Relaxed structures: InGaSb2

In InGaSb2, one In atom in 9 (site 2 of 2) was replaced by Zn or Sn. All runs used one cell of 36 atoms, in which the atoms and the lattice relaxed.

InGaSb2 (C222), relaxed in r2SCAN:
{"group": "C222", "cell": {"a": 3.169, "b": 24.055, "c": 8.056}, "sites": [["Ga", "2c", 0, 0.5, 0.5], ["Ga", "4g", 0, 0.3364, 0], ["In", "2a", 0, 0, 0], ["In", "4h", 0, 0.17, 0.5], ["Sb", "4k", 0.25, 0.25, 0.2281], ["Sb", "8l", 0.2264, 0.4164, 0.7482]]}

InGaSb2 (C222), relaxed in PBEsol:
{"group": "C222", "cell": {"a": 3.124, "b": 23.859, "c": 7.999}, "sites": [["Ga", "2c", 0, 0.5, 0.5], ["Ga", "4g", 0, 0.3376, 0], ["In", "2a", 0, 0, 0], ["In", "4h", 0, 0.1712, 0.5], ["Sb", "4k", 0.25, 0.25, 0.2247], ["Sb", "8l", 0.2292, 0.4165, 0.7463]]}

InGaSb2 (C222), relaxed in HSE06:
{"group": "C222", "cell": {"a": 3.159, "b": 23.988, "c": 8.036}, "sites": [["Ga", "2c", 0, 0.5, 0.5], ["Ga", "4g", 0, 0.337, 0], ["In", "2a", 0, 0, 0], ["In", "4h", 0, 0.1706, 0.5], ["Sb", "4k", 0.25, 0.25, 0.2271], ["Sb", "8l", 0.2307, 0.4164, 0.7475]]}

Zn substituting for In (site 2 of 2) in InGaSb2 (C222), 1 in 9, relaxed in r2SCAN:
36
Lattice="0.0045 0 7.9939 -9.5251 0 -0.0055 4.7626 -11.9537 0.0027" pbc="T T T"
In -1.577 -11.948 0.016
In 1.588 -11.851 0.001
Ga -3.175 -8.019 -0.002
Ga 1.588 -4.052 0.001
Ga -1.77 -3.897 0.024
Ga 0.151 -8.053 0.054
Sb -0.799 -5.962 1.756
Sb -3.997 -6.007 1.856
Sb -2.487 -9.933 2.012
Sb 3.871 -9.894 1.95
Sb 2.347 -6.084 1.962
Sb -5.451 -2.057 1.951
Sb -8.623 -2.021 1.975
Sb -2.281 -1.919 2.068
Sb 0.728 -9.912 2.183
Ga -0.371 -11.944 3.992
Ga 3.551 -11.944 4.004
In -4.879 -7.885 4.031
In -1.467 -7.885 3.959
Zn 1.59 -7.91 3.998
In -6.345 -4.067 4.012
In -0.001 -4.067 3.978
In -3.173 -4.043 3.995
Ga -7.935 -0.031 3.992
Sb 2.451 -9.912 5.813
Sb -4.065 -1.919 5.922
Sb -3.858 -9.933 5.979
Sb -0.691 -9.894 6.046
Sb 0.833 -6.084 6.034
Sb -0.895 -2.057 6.039
Sb -7.248 -2.021 6.01
Sb -2.349 -6.007 6.134
Sb -5.546 -5.962 6.234
Ga 3.029 -8.053 7.941
In 4.757 -11.948 7.979
Ga -4.575 -3.897 7.967

Zn substituting for In (site 2 of 2) in InGaSb2 (C222), 1 in 9, relaxed in PBEsol:
36
Lattice="0.0013 0 7.9585 -9.3446 0 -0.0017 4.6723 -11.8727 0.0009" pbc="T T T"
In -1.55 -11.866 0.018
In 1.557 -11.75 0
Ga -3.115 -8.024 -0.001
Ga 0.021 -8.021 0.008
Ga 1.557 -3.992 0
Ga -4.651 -3.849 0.01
Sb -3.908 -5.941 1.795
Sb -0.787 -5.928 1.759
Sb 2.298 -6.071 1.924
Sb -2.396 -9.89 2.042
Sb 3.839 -9.882 2.009
Sb -8.498 -1.991 1.992
Sb -5.384 -1.988 2.014
Sb -2.276 -1.959 2.004
Sb 0.746 -9.778 2.142
Ga -0.021 -11.866 3.974
Ga 3.137 -11.866 3.985
In -4.764 -7.793 3.987
In -1.465 -7.793 3.97
Zn 1.558 -7.82 3.98
In -6.231 -4.068 3.984
In 0.002 -4.068 3.973
In -3.114 -4.044 3.979
Ga -7.787 -0.038 3.978
Sb 2.37 -9.778 5.817
Sb -3.832 -9.89 5.916
Sb -0.844 -1.988 5.943
Sb -0.723 -9.882 5.95
Sb 0.818 -6.071 6.035
Sb -7.075 -1.991 5.964
Sb -3.953 -1.959 5.953
Sb -5.441 -5.928 6.198
Sb -2.32 -5.941 6.162
In 4.666 -11.866 7.941
Ga -1.578 -3.849 7.948
Ga 3.095 -8.021 7.951

Zn substituting for In (site 2 of 2) in InGaSb2 (C222), 1 in 9, relaxed in HSE06:
36
Lattice="0.0049 0 7.9829 -9.4725 0 -0.006 4.7363 -11.9377 0.003" pbc="T T T"
In -1.567 -11.932 0.01
In 1.579 -11.83 0.001
Ga 0.076 -8.052 0.042
Ga -3.158 -8.033 -0.002
Ga 1.579 -4.029 0.001
Ga -1.685 -3.88 0.026
Sb -3.97 -5.98 1.829
Sb -0.796 -5.959 1.775
Sb 2.335 -6.08 1.934
Sb -2.447 -9.937 2.019
Sb 3.873 -9.895 1.974
Sb -8.603 -2.01 1.982
Sb -5.448 -2.039 1.963
Sb -2.299 -1.936 2.048
Sb 0.745 -9.881 2.156
Ga -0.242 -11.929 3.979
Ga 3.405 -11.929 4.006
In -4.813 -7.86 4.01
In -1.497 -7.86 3.969
Zn 1.581 -7.878 3.992
In -6.313 -4.075 3.993
In -3.155 -4.053 3.989
In 0.003 -4.075 3.986
Ga -7.891 -0.036 3.986
Sb 2.417 -9.881 5.829
Sb -4.011 -1.936 5.93
Sb -3.863 -9.937 5.96
Sb -0.711 -9.895 6.01
Sb -7.18 -2.01 5.991
Sb -0.862 -2.039 6.016
Sb 0.827 -6.08 6.051
Sb -5.514 -5.959 6.204
Sb -2.341 -5.98 6.15
Ga 3.087 -8.052 7.943
In 4.73 -11.932 7.975
Ga -4.625 -3.88 7.953

Sn substituting for In (site 2 of 2) in InGaSb2 (C222), 1 in 9, relaxed in r2SCAN:
36
Lattice="-0.0004 0 8.0573 -9.513 0 0.0004 4.7565 -12.0436 -0.0002" pbc="T T T"
Ga -3.171 -8.074 0
Ga 0.175 -8.119 0.044
Ga -7.928 -3.938 0
Ga -1.742 -3.923 0.038
In -6.34 -0.004 0.005
In -3.171 -0.037 0
Sb -7.123 -5.973 1.84
Sb -0.794 -6.014 1.784
Sb -3.981 -6.045 1.86
Sb -2.469 -10.001 2.007
Sb 3.881 -9.976 1.963
Sb -5.452 -2.071 1.982
Sb -8.619 -2.036 2.013
Sb 0.71 -10.127 2.093
Sb -2.275 -1.946 2.111
Ga -3.171 -12.029 4.029
Ga -0.367 -12.041 4.033
Ga 3.538 -12.041 4.024
Sn 1.585 -7.966 4.029
In -1.561 -7.948 4.005
In -3.171 -4.095 4.029
In -0.007 -4.097 4
In -4.781 -7.948 4.052
In -6.335 -4.097 4.058
Sb -4.067 -1.946 5.947
Sb 2.46 -10.127 5.965
Sb -7.236 -2.036 6.045
Sb -3.873 -10.001 6.051
Sb -0.711 -9.976 6.094
Sb -0.89 -2.071 6.076
Sb -2.361 -6.045 6.198
Sb 0.781 -5.973 6.218
Sb -5.549 -6.014 6.273
Ga 2.996 -8.119 8.013
Ga -4.6 -3.923 8.02
In -0.003 -0.004 8.053

Sn substituting for In (site 2 of 2) in InGaSb2 (C222), 1 in 9, relaxed in PBEsol:
36
Lattice="0.0015 0 8.0016 -9.3681 0 -0.0019 4.684 -11.9528 0.0009" pbc="T T T"
Ga -3.123 -8.07 -0.001
Ga 0.026 -8.071 0.005
Ga -1.558 -3.877 0.001
Ga -7.807 -3.848 -0.002
In -6.247 -0.007 0.002
In -3.123 -0.038 -0.001
Sb -7.029 -5.951 1.78
Sb -3.907 -5.975 1.794
Sb -0.782 -5.974 1.793
Sb -2.395 -9.951 2.026
Sb 0.729 -9.985 2.026
Sb 3.851 -9.955 2.017
Sb -8.52 -1.994 2.039
Sb -5.396 -1.998 2.035
Sb -2.271 -1.999 2.044
Ga -3.122 -11.938 4
Ga -0.027 -11.948 4.009
Ga 3.151 -11.948 3.993
In -4.686 -7.86 3.997
In -1.558 -7.86 4.004
Sn 1.562 -7.87 4.001
In -6.244 -4.095 4.003
In -3.122 -4.102 4
In 0 -4.095 3.998
Sb -3.849 -9.951 5.974
Sb -0.726 -9.955 5.985
Sb 2.395 -9.985 5.976
Sb -7.092 -1.994 5.96
Sb -3.973 -1.999 5.956
Sb -0.848 -1.998 5.966
Sb -5.462 -5.974 6.207
Sb -2.336 -5.975 6.206
Sb 0.785 -5.951 6.221
Ga 3.098 -8.071 7.997
Ga -4.686 -3.877 7.999
In 0.004 -0.007 7.998

Sn substituting for In (site 2 of 2) in InGaSb2 (C222), 1 in 9, relaxed in HSE06:
36
Lattice="0.0004 0 8.0404 -9.4673 0 -0.0005 4.7337 -12.0195 0.0003" pbc="T T T"
Ga -3.156 -8.081 0
Ga 0.108 -8.112 0.038
Ga -7.889 -3.906 0
Ga -1.654 -3.907 0.031
In -6.311 -0.006 0.004
In -3.156 -0.036 0
Sb -7.093 -5.97 1.817
Sb -3.957 -6.018 1.834
Sb -0.787 -6.003 1.797
Sb -2.43 -9.991 2.014
Sb 3.887 -9.974 1.978
Sb -8.6 -2.024 2.022
Sb -5.447 -2.049 2
Sb 0.736 -10.086 2.075
Sb -2.29 -1.967 2.088
Ga -3.156 -12.003 4.02
Ga -0.241 -12.015 4.028
Ga 3.397 -12.015 4.012
In -4.751 -7.92 4.028
In -1.56 -7.92 4.012
Sn 1.578 -7.932 4.02
In -6.309 -4.102 4.035
In -3.156 -4.105 4.02
In -0.002 -4.102 4.005
Sb 2.421 -10.086 5.966
Sb -3.881 -9.991 6.026
Sb -7.178 -2.024 6.017
Sb -4.021 -1.967 5.952
Sb -0.864 -2.049 6.04
Sb -0.73 -9.974 6.063
Sb -5.524 -6.003 6.243
Sb -2.354 -6.018 6.206
Sb 0.781 -5.97 6.223
Ga 3.049 -8.112 8.002
Ga -4.657 -3.907 8.009
In 0 -0.006 8.036
